Relaxed structures: Cu2ZnSiS2Te2

In Cu2ZnSiS2Te2, every Cu atom was replaced by Li, Ag or Au. Each began in the structure of Cu2ZnSiS2Te2, and the atoms and the lattice relaxed within its symmetry.

Cu2ZnSiS2Te2 (C2), relaxed in PBEsol+D3(BJ) (GPAW):
{"group": "C2", "cell": {"a": 12.168, "b": 5.503, "c": 5.488, "beta": 115.45}, "sites": [["Cu", "4c", 0.2493, 0.9969, 0.3066], ["S", "4c", 0.1208, 0.2458, 0.3808], ["Si", "2b", 0, 0.0384, 0.5], ["Te", "4c", 0.1352, 0.7647, 0.874], ["Zn", "2a", 0, 0.4728, 0]]}

Cu2ZnSiS2Te2 (C2), relaxed in r2SCAN+SOC (our DFT code):
{"group": "C2", "cell": {"a": 12.404, "b": 5.603, "c": 5.577, "beta": 115.34}, "sites": [["Cu", "4c", 0.2495, 0.9981, 0.3061], ["S", "4c", 0.1193, 0.2431, 0.3832], ["Si", "2b", 0, 0.0382, 0.5], ["Te", "4c", 0.1335, 0.7667, 0.8713], ["Zn", "2a", 0, 0.4719, 0]]}

Cu2ZnSiS2Te2 (C2), relaxed in B3LYP (our DFT code):
{"group": "C2", "cell": {"a": 12.722, "b": 5.721, "c": 5.692, "beta": 115.16}, "sites": [["Cu", "4c", 0.2494, 0.9981, 0.3011], ["S", "4c", 0.1157, 0.2397, 0.383], ["Si", "2b", 0, 0.0363, 0.5], ["Te", "4c", 0.1314, 0.7692, 0.8663], ["Zn", "2a", 0, 0.4756, 0]]}

Cu2ZnSiS2Te2 (C2), relaxed in vdW-DF-C09 (SIESTA):
{"group": "C2", "cell": {"a": 12.425, "b": 5.564, "c": 5.557, "beta": 115.29}, "sites": [["Cu", "4c", 0.2498, 0.0002, 0.3168], ["S", "4c", 0.1198, 0.2461, 0.3812], ["Si", "2b", 0, 0.0355, 0.5], ["Te", "4c", 0.1358, 0.7645, 0.8766], ["Zn", "2a", 0, 0.4688, 0]]}

Li2ZnSiS2Te2 (C2), relaxed in PBEsol (our DFT code):
{"group": "C2", "cell": {"a": 12.929, "b": 5.638, "c": 5.42, "beta": 112.69}, "sites": [["Li", "4c", 0.2475, 0.9866, 0.3288], ["S", "4c", 0.106, 0.2438, 0.3622], ["Si", "2b", 0, 0.0367, 0.5], ["Te", "4c", 0.132, 0.7703, 0.8576], ["Zn", "2a", 0, 0.4881, 0]]}

Li2ZnSiS2Te2 (C2), relaxed in r2SCAN+SOC (our DFT code):
{"group": "C2", "cell": {"a": 13.069, "b": 5.687, "c": 5.477, "beta": 112.95}, "sites": [["Li", "4c", 0.2482, 0.9905, 0.3241], ["S", "4c", 0.1055, 0.2416, 0.366], ["Si", "2b", 0, 0.0363, 0.5], ["Te", "4c", 0.1296, 0.7705, 0.8576], ["Zn", "2a", 0, 0.4843, 0]]}

Li2ZnSiS2Te2 (C2), relaxed in B3LYP (our DFT code):
{"group": "C2", "cell": {"a": 13.18, "b": 5.753, "c": 5.628, "beta": 113.49}, "sites": [["Li", "4c", 0.2485, 0.9932, 0.3167], ["S", "4c", 0.1064, 0.2387, 0.3715], ["Si", "2b", 0, 0.0351, 0.5], ["Te", "4c", 0.1289, 0.7721, 0.857], ["Zn", "2a", 0, 0.4828, 0]]}

Li2ZnSiS2Te2 (C2), relaxed in vdW-DF-C09 (SIESTA):
{"group": "C2", "cell": {"a": 12.984, "b": 5.688, "c": 5.393, "beta": 112.39}, "sites": [["Li", "4c", 0.2479, 0.985, 0.3329], ["S", "4c", 0.1067, 0.2446, 0.3597], ["Si", "2b", 0, 0.0368, 0.5], ["Te", "4c", 0.1333, 0.7704, 0.8584], ["Zn", "2a", 0, 0.4893, 0]]}

Ag2ZnSiS2Te2 (C2), relaxed in PBEsol (our DFT code):
{"group": "C2", "cell": {"a": 13.407, "b": 5.592, "c": 5.592, "beta": 113.51}, "sites": [["Ag", "4c", 0.2484, 0.9935, 0.3219], ["S", "4c", 0.1017, 0.2432, 0.3627], ["Si", "2b", 0, 0.0343, 0.5], ["Te", "4c", 0.1258, 0.7668, 0.8595], ["Zn", "2a", 0, 0.4844, 0]]}

Ag2ZnSiS2Te2 (C2), relaxed in r2SCAN+SOC (our DFT code):
{"group": "C2", "cell": {"a": 13.681, "b": 5.642, "c": 5.591, "beta": 113.04}, "sites": [["Ag", "4c", 0.2486, 0.9948, 0.3227], ["S", "4c", 0.0988, 0.2414, 0.3619], ["Si", "2b", 0, 0.0342, 0.5], ["Te", "4c", 0.1236, 0.7677, 0.8566], ["Zn", "2a", 0, 0.4841, 0]]}

Ag2ZnSiS2Te2 (C2), relaxed in TM (VASP):
{"group": "C2", "cell": {"a": 13.484, "b": 5.557, "c": 5.466, "beta": 111.32}, "sites": [["Ag", "4c", 0.2433, 0.9577, 0.3391], ["S", "4c", 0.0964, 0.249, 0.3413], ["Si", "2b", 0, 0.0455, 0.5], ["Te", "4c", 0.1293, 0.7742, 0.8408], ["Zn", "2a", 0, 0.5189, 0]]}

Ag2ZnSiS2Te2 (C2), relaxed in B3LYP (our DFT code):
{"group": "C2", "cell": {"a": 13.989, "b": 5.812, "c": 5.716, "beta": 113.24}, "sites": [["Ag", "4c", 0.2475, 0.002, 0.2994], ["S", "4c", 0.0982, 0.2378, 0.3686], ["Si", "2b", 0, 0.0343, 0.5], ["Te", "4c", 0.1192, 0.7677, 0.8526], ["Zn", "2a", 0, 0.4767, 0]]}

Ag2ZnSiS2Te2 (C2), relaxed in vdW-DF-C09 (SIESTA):
{"group": "C2", "cell": {"a": 13.604, "b": 5.501, "c": 5.568, "beta": 112.64}, "sites": [["Ag", "4c", 0.2495, 0.9878, 0.3452], ["S", "4c", 0.0986, 0.2438, 0.3517], ["Si", "2b", 0, 0.0305, 0.5], ["Te", "4c", 0.1296, 0.7687, 0.8614], ["Zn", "2a", 0, 0.495, 0]]}

Au2ZnSiS2Te2 (C2), relaxed in PBEsol (our DFT code):
{"group": "C2", "cell": {"a": 14.13, "b": 5.01, "c": 5.857, "beta": 98.3}, "sites": [["Au", "4c", 0.2049, 0.5408, 0.5529], ["S", "4c", 0.0907, 0.7666, 0.7736], ["Si", "2b", 0, 0.9582, 0.5], ["Te", "4c", 0.1162, 0.1859, 0.2651], ["Zn", "2a", 0, 0.5293, 0]]}

Au2ZnSiS2Te2 (C2), relaxed in r2SCAN (our DFT code):
{"group": "C2", "cell": {"a": 14.21, "b": 5.165, "c": 5.857, "beta": 98.28}, "sites": [["Au", "4c", 0.2085, 0.5319, 0.555], ["S", "4c", 0.0889, 0.7653, 0.7695], ["Si", "2b", 0, 0.9571, 0.5], ["Te", "4c", 0.1147, 0.1941, 0.2697], ["Zn", "2a", 0, 0.5343, 0]]}

Au2ZnSiS2Te2 (C2), relaxed in PBEsol+D3(BJ) (GPAW):
{"group": "C2", "cell": {"a": 14.038, "b": 4.934, "c": 5.747, "beta": 98.63}, "sites": [["Au", "4c", 0.204, 0.5384, 0.5563], ["S", "4c", 0.0924, 0.7713, 0.7802], ["Si", "2b", 0, 0.9611, 0.5], ["Te", "4c", 0.1162, 0.1829, 0.2589], ["Zn", "2a", 0, 0.5277, 0]]}

Au2ZnSiS2Te2 (C2), relaxed in r2SCAN+SOC (our DFT code):
{"group": "C2", "cell": {"a": 14.202, "b": 5.132, "c": 5.87, "beta": 98.19}, "sites": [["Au", "4c", 0.2085, 0.5337, 0.5554], ["S", "4c", 0.0891, 0.7641, 0.7688], ["Si", "2b", 0, 0.9568, 0.5], ["Te", "4c", 0.1151, 0.194, 0.2699], ["Zn", "2a", 0, 0.5336, 0]]}

Au2ZnSiS2Te2 (C2), relaxed in B3LYP (our DFT code):
{"group": "C2", "cell": {"a": 14.368, "b": 5.481, "c": 5.903, "beta": 99.58}, "sites": [["Au", "4c", 0.2087, 0.5233, 0.5739], ["S", "4c", 0.0873, 0.7678, 0.7725], ["Si", "2b", 0, 0.9553, 0.5], ["Te", "4c", 0.1134, 0.2002, 0.2848], ["Zn", "2a", 0, 0.5361, 0]]}

Au2ZnSiS2Te2 (C2), relaxed in vdW-DF-C09 (SIESTA):
{"group": "C2", "cell": {"a": 14.126, "b": 4.997, "c": 5.814, "beta": 96.19}, "sites": [["Au", "4c", 0.2033, 0.532, 0.5418], ["S", "4c", 0.0928, 0.778, 0.7736], ["Si", "2b", 0, 0.9638, 0.5], ["Te", "4c", 0.1177, 0.1791, 0.2445], ["Zn", "2a", 0, 0.5322, 0]]}
